Relaxed structures: Fe4Pd4Pt5

In Fe4Pd4Pt5, every Fe atom was replaced by Mn or Co. Each began in the structure of Fe4Pd4Pt5, and the atoms and the lattice relaxed within its symmetry.

Fe4Pd4Pt5 (I4/m), spin-polarized, relaxed in PBEsol (VASP):
{"group": "I4/m", "cell": {"a": 9.717, "c": 3.849}, "sites": [["Fe", "8h", 0.1484, 0.233, 0], ["Pd", "8h", 0.0843, 0.6182, 0], ["Pt", "2a", 0, 0, 0], ["Pt", "8h", 0.0517, 0.8071, 0.5]]}
